Relaxed structures: Li3Bi

In Li3Bi, every Bi atom was replaced by As or Sb. Each began in the structure of Li3Bi, and the atoms and the lattice relaxed within its symmetry.

Li3Bi (P63/mmc), relaxed in PBEsol (VASP):
{"group": "P6_3/mmc", "cell": {"a": 4.743, "c": 8.427}, "sites": [["Bi", "2c", "1/3", "2/3", 0.25], ["Li", "2b", 0, 0, 0.25], ["Li", "4f", "1/3", "2/3", 0.5876]]}

Li3Bi (P63/mmc), relaxed in PBEsol+D3 (GPAW):
{"group": "P6_3/mmc", "cell": {"a": 4.7, "c": 8.299}, "sites": [["Bi", "2c", "1/3", "2/3", 0.25], ["Li", "2b", 0, 0, 0.25], ["Li", "4f", "1/3", "2/3", 0.5879]]}

Li3Bi (P63/mmc), relaxed in MS2 (GPAW):
{"group": "P6_3/mmc", "cell": {"a": 4.758, "c": 8.451}, "sites": [["Bi", "2c", "1/3", "2/3", 0.25], ["Li", "2b", 0, 0, 0.25], ["Li", "4f", "1/3", "2/3", 0.5879]]}

Li3Bi (P63/mmc), relaxed in revPBE+D3(BJ) (CP2K):
{"group": "P6_3/mmc", "cell": {"a": 4.629, "c": 8.141}, "sites": [["Bi", "2c", "1/3", "2/3", 0.25], ["Li", "2b", 0, 0, 0.25], ["Li", "4f", "1/3", "2/3", 0.5882]]}

Li3As (P63/mmc), relaxed in PBEsol+D3 (GPAW):
{"group": "P6_3/mmc", "cell": {"a": 4.292, "c": 7.644}, "sites": [["As", "2c", "1/3", "2/3", 0.25], ["Li", "2b", 0, 0, 0.25], ["Li", "4f", "1/3", "2/3", 0.5852]]}

Li3As (P63/mmc), relaxed in MS2 (GPAW):
{"group": "P6_3/mmc", "cell": {"a": 4.34, "c": 7.742}, "sites": [["As", "2c", "1/3", "2/3", 0.25], ["Li", "2b", 0, 0, 0.25], ["Li", "4f", "1/3", "2/3", 0.585]]}

Li3As (P63/mmc), relaxed in revPBE+D3(BJ) (CP2K):
{"group": "P6_3/mmc", "cell": {"a": 4.182, "c": 7.404}, "sites": [["As", "2c", "1/3", "2/3", 0.25], ["Li", "2b", 0, 0, 0.25], ["Li", "4f", "1/3", "2/3", 0.5852]]}

Li3Sb (P63/mmc), relaxed in PBEsol+D3 (GPAW):
{"group": "P6_3/mmc", "cell": {"a": 4.598, "c": 8.142}, "sites": [["Li", "2b", 0, 0, 0.25], ["Li", "4f", "1/3", "2/3", 0.588], ["Sb", "2c", "1/3", "2/3", 0.25]]}

Li3Sb (P63/mmc), relaxed in MS2 (GPAW):
{"group": "P6_3/mmc", "cell": {"a": 4.656, "c": 8.275}, "sites": [["Li", "2b", 0, 0, 0.25], ["Li", "4f", "1/3", "2/3", 0.588], ["Sb", "2c", "1/3", "2/3", 0.25]]}

Li3Sb (P63/mmc), relaxed in revPBE+D3(BJ) (CP2K):
{"group": "P6_3/mmc", "cell": {"a": 4.503, "c": 7.931}, "sites": [["Li", "2b", 0, 0, 0.25], ["Li", "4f", "1/3", "2/3", 0.5878], ["Sb", "2c", "1/3", "2/3", 0.25]]}

Li3Sb (P63/mmc), held on the lattice of Li3Bi, relaxed in PBEsol (VASP):
{"group": "P6_3/mmc", "cell": {"a": 4.743, "c": 8.427}, "sites": [["Li", "2b", 0, 0, 0.25], ["Li", "4f", "1/3", "2/3", 0.5871], ["Sb", "2c", "1/3", "2/3", 0.25]]}

Li3Sb (P63/mmc), held on the lattice of Li3Bi, relaxed in PBEsol+D3 (GPAW):
{"group": "P6_3/mmc", "cell": {"a": 4.699, "c": 8.301}, "sites": [["Li", "2b", 0, 0, 0.25], ["Li", "4f", "1/3", "2/3", 0.5873], ["Sb", "2c", "1/3", "2/3", 0.25]]}

Li3Sb (P63/mmc), held on the lattice of Li3Bi, relaxed in MS2 (GPAW):
{"group": "P6_3/mmc", "cell": {"a": 4.758, "c": 8.451}, "sites": [["Li", "2b", 0, 0, 0.25], ["Li", "4f", "1/3", "2/3", 0.5874], ["Sb", "2c", "1/3", "2/3", 0.25]]}

Li3Sb (P63/mmc), held on the lattice of Li3Bi, relaxed in revPBE+D3(BJ) (CP2K):
{"group": "P6_3/mmc", "cell": {"a": 4.629, "c": 8.141}, "sites": [["Li", "2b", 0, 0, 0.25], ["Li", "4f", "1/3", "2/3", 0.5871], ["Sb", "2c", "1/3", "2/3", 0.25]]}
